Relaxed structures: Pt5NiGeSi2

Films of Pt5NiGeSi2 with (010) faces were cut to different thicknesses. Each has the bulk's composition, and bare surfaces. Indices refer to the conventional cell of the ordered crystal (Amm2). On the hexagonal axes of the simpler crystal in which Ni and Pt aren't told apart, (010) is of the type {10-10}. The in-plane lattice was held at the bulk's, and all atoms relaxed.

Pt5NiGeSi2 (Amm2), relaxed in PBEsol:
{"group": "Amm2", "cell": {"a": 3.452, "b": 11.503, "c": 6.475}, "sites": [["Ge", "2b", 0.5, 0, 0.9961], ["Ni", "2b", 0.5, 0, 0.6202], ["Pt", "2a", 0, 0, 0.3036], ["Pt", "4d", 0, 0.1375, 0.8479], ["Pt", "4e", 0.5, 0.1895, 0.1976], ["Si", "4d", 0, 0.1719, 0.4945]]}

The (010) surface of Pt5NiGeSi2 (Amm2), 5.8 Å film, relaxed in r2SCAN:
9
Lattice="3.5606 0 0 0 6.3835 0 0 0 17.3591" pbc="T T F"
Pt 1.78 1.524 6.604
Si 0 0.048 6.772
Pt 0 4.173 7.102
Pt 0 1.625 8.68
Ge 1.78 3.423 8.68
Ni 1.78 5.805 8.68
Pt 0 4.173 10.257
Si 0 0.048 10.587
Pt 1.78 1.524 10.755

The (010) surface of Pt5NiGeSi2 (Amm2), 5.8 Å film, relaxed in PBEsol:
9
Lattice="3.4524 0 0 0 6.4748 0 0 0 17.3591" pbc="T T F"
Pt 1.726 1.601 6.583
Si 0 0.034 6.806
Pt 0 4.217 7.057
Pt 0 1.619 8.68
Ge 1.726 3.473 8.68
Ni 1.726 5.868 8.68
Pt 0 4.217 10.302
Si 0 0.034 10.553
Pt 1.726 1.601 10.776

The (010) surface of Pt5NiGeSi2 (Amm2), 11.5 Å film, relaxed in r2SCAN:
18
Lattice="3.5606 0 0 0 6.3835 0 0 0 23.1102" pbc="T T F"
Pt 1.78 1.557 6.673
Si 0 6.376 6.767
Pt 0 4.047 7.013
Ni 1.78 5.718 8.178
Ge 1.78 3.258 8.541
Pt 0 1.292 8.894
Pt 0 4.277 10.084
Si 0 0.113 10.852
Pt 1.78 2.089 10.97
Pt 1.78 5.281 12.14
Si 0 3.304 12.258
Pt 0 1.085 13.026
Pt 0 4.484 14.216
Ge 1.78 0.067 14.57
Ni 1.78 2.526 14.932
Pt 0 0.855 16.098
Si 0 3.184 16.343
Pt 1.78 4.749 16.437

The (010) surface of Pt5NiGeSi2 (Amm2), 11.5 Å film, relaxed in PBEsol:
18
Lattice="3.4524 0 0 0 6.4748 0 0 0 23.1102" pbc="T T F"
Pt 1.726 1.572 6.675
Si 0 6.424 6.775
Pt 0 4.085 6.983
Ni 1.726 5.782 8.25
Ge 1.726 3.294 8.552
Pt 0 1.312 8.88
Pt 0 4.378 10.094
Si 0 0.137 10.84
Pt 1.726 2.154 10.953
Pt 1.726 5.391 12.158
Si 0 3.375 12.271
Pt 0 1.14 13.016
Pt 0 4.549 14.23
Ge 1.726 0.056 14.559
Ni 1.726 2.545 14.86
Pt 0 0.848 16.127
Si 0 3.186 16.335
Pt 1.726 4.809 16.435

The (010) surface of Pt5NiGeSi2 (Amm2), 17.3 Å film, relaxed in r2SCAN:
27
Lattice="3.5606 0 0 0 6.3835 0 0 0 28.8613" pbc="T T F"
Pt 1.78 1.485 6.668
Si 0 6.298 6.764
Pt 0 3.972 7.061
Ni 1.78 5.656 8.197
Ge 1.78 3.208 8.589
Pt 0 1.252 8.848
Pt 0 4.234 10.161
Si 0 0.083 10.798
Pt 1.78 2.06 10.928
Pt 1.78 5.196 12.214
Si 0 3.349 12.407
Pt 0 1.082 12.917
Ge 1.78 0.11 14.431
Ni 1.78 2.565 14.431
Pt 0 4.56 14.431
Pt 0 1.082 15.944
Si 0 3.349 16.455
Pt 1.78 5.196 16.648
Pt 1.78 2.06 17.933
Si 0 0.083 18.063
Pt 0 4.234 18.7
Pt 0 1.252 20.013
Ge 1.78 3.208 20.272
Ni 1.78 5.656 20.664
Pt 0 3.972 21.801
Si 0 6.298 22.098
Pt 1.78 1.485 22.193

The (010) surface of Pt5NiGeSi2 (Amm2), 17.3 Å film, relaxed in PBEsol:
27
Lattice="3.4524 0 0 0 6.4748 0 0 0 28.8613" pbc="T T F"
Pt 1.726 1.507 6.673
Si 0 6.361 6.787
Pt 0 4.027 7.017
Ni 1.726 5.726 8.3
Ge 1.726 3.254 8.584
Pt 0 1.291 8.851
Pt 0 4.317 10.159
Si 0 0.082 10.774
Pt 1.726 2.138 10.937
Pt 1.726 5.296 12.216
Si 0 3.376 12.408
Pt 0 1.09 12.897
Ge 1.726 0.09 14.431
Ni 1.726 2.567 14.431
Pt 0 4.583 14.431
Pt 0 1.09 15.964
Si 0 3.376 16.453
Pt 1.726 5.296 16.646
Pt 1.726 2.138 17.924
Si 0 0.082 18.087
Pt 0 4.317 18.703
Pt 0 1.291 20.01
Ge 1.726 3.254 20.278
Ni 1.726 5.726 20.561
Pt 0 4.027 21.844
Si 0 6.361 22.074
Pt 1.726 1.507 22.189
